Relaxed structures: Ga4PAs2Sb

In Ga4PAs2Sb, every Ga atom was replaced by Al or In. Each began in the structure of Ga4PAs2Sb, and the atoms and the lattice relaxed within its symmetry.

Ga4PAs2Sb (P3m1), relaxed in r2SCAN (VASP):
{"group": "P3m1", "cell": {"a": 4.04, "c": 13.341}, "sites": [["As", "1c", "2/3", "1/3", 0.4267], ["As", "1c", "2/3", "1/3", 0.9472], ["Ga", "1b", "1/3", "2/3", 0.0086], ["Ga", "1b", "1/3", "2/3", 0.4874], ["Ga", "1c", "2/3", "1/3", 0.2416], ["Ga", "1c", "2/3", "1/3", 0.7638], ["P", "1b", "1/3", "2/3", 0.187], ["Sb", "1b", "1/3", "2/3", 0.6858]]}

Ga4PAs2Sb (P3m1), relaxed in LDA (CP2K):
{"group": "P3m1", "cell": {"a": 4.004, "c": 13.214}, "sites": [["As", "1c", "2/3", "1/3", 0.4264], ["As", "1c", "2/3", "1/3", 0.9478], ["Ga", "1b", "1/3", "2/3", 0.0092], ["Ga", "1b", "1/3", "2/3", 0.4868], ["Ga", "1c", "2/3", "1/3", 0.2406], ["Ga", "1c", "2/3", "1/3", 0.7643], ["P", "1b", "1/3", "2/3", 0.1876], ["Sb", "1b", "1/3", "2/3", 0.6854]]}

Al4PAs2Sb (P3m1), relaxed in PBEsol (VASP) (doubtful):
{"group": "P3m1", "cell": {"a": 4.053, "c": 13.36}, "sites": [["Al", "1b", "1/3", "2/3", 0.0097], ["Al", "1b", "1/3", "2/3", 0.4855], ["Al", "1c", "2/3", "1/3", 0.2406], ["Al", "1c", "2/3", "1/3", 0.765], ["As", "1c", "2/3", "1/3", 0.4257], ["As", "1c", "2/3", "1/3", 0.9493], ["P", "1b", "1/3", "2/3", 0.1881], ["Sb", "1b", "1/3", "2/3", 0.6843]]}

Al4PAs2Sb (P3m1), relaxed in LDA (CP2K):
{"group": "P3m1", "cell": {"a": 4.018, "c": 13.244}, "sites": [["Al", "1b", "1/3", "2/3", 0.0091], ["Al", "1b", "1/3", "2/3", 0.4863], ["Al", "1c", "2/3", "1/3", 0.2412], ["Al", "1c", "2/3", "1/3", 0.7641], ["As", "1c", "2/3", "1/3", 0.4263], ["As", "1c", "2/3", "1/3", 0.9485], ["P", "1b", "1/3", "2/3", 0.1878], ["Sb", "1b", "1/3", "2/3", 0.6849]]}

In4PAs2Sb (P3m1), relaxed in r2SCAN (VASP):
{"group": "P3m1", "cell": {"a": 4.352, "c": 14.347}, "sites": [["As", "1c", "2/3", "1/3", 0.4269], ["As", "1c", "2/3", "1/3", 0.9475], ["In", "1b", "1/3", "2/3", 0.0084], ["In", "1b", "1/3", "2/3", 0.4874], ["In", "1c", "2/3", "1/3", 0.2416], ["In", "1c", "2/3", "1/3", 0.7635], ["P", "1b", "1/3", "2/3", 0.1878], ["Sb", "1b", "1/3", "2/3", 0.685]]}

In4PAs2Sb (P3m1), relaxed in LDA (CP2K):
{"group": "P3m1", "cell": {"a": 4.304, "c": 14.161}, "sites": [["As", "1c", "2/3", "1/3", 0.4267], ["As", "1c", "2/3", "1/3", 0.948], ["In", "1b", "1/3", "2/3", 0.0088], ["In", "1b", "1/3", "2/3", 0.4868], ["In", "1c", "2/3", "1/3", 0.2406], ["In", "1c", "2/3", "1/3", 0.7639], ["P", "1b", "1/3", "2/3", 0.1886], ["Sb", "1b", "1/3", "2/3", 0.6846]]}

Al4PAs2Sb (P3m1), held on the lattice of Ga4PAs2Sb, relaxed in PBEsol (VASP):
{"group": "P3m1", "cell": {"a": 4.033, "c": 13.307}, "sites": [["Al", "1b", "1/3", "2/3", 0.0098], ["Al", "1b", "1/3", "2/3", 0.4854], ["Al", "1c", "2/3", "1/3", 0.2405], ["Al", "1c", "2/3", "1/3", 0.7652], ["As", "1c", "2/3", "1/3", 0.4256], ["As", "1c", "2/3", "1/3", 0.9493], ["P", "1b", "1/3", "2/3", 0.1882], ["Sb", "1b", "1/3", "2/3", 0.684]]}

Al4PAs2Sb (P3m1), held on the lattice of Ga4PAs2Sb, relaxed in LDA (CP2K):
{"group": "P3m1", "cell": {"a": 4.005, "c": 13.213}, "sites": [["Al", "1b", "1/3", "2/3", 0.0091], ["Al", "1b", "1/3", "2/3", 0.4863], ["Al", "1c", "2/3", "1/3", 0.2412], ["Al", "1c", "2/3", "1/3", 0.7642], ["As", "1c", "2/3", "1/3", 0.4262], ["As", "1c", "2/3", "1/3", 0.9485], ["P", "1b", "1/3", "2/3", 0.1878], ["Sb", "1b", "1/3", "2/3", 0.6847]]}
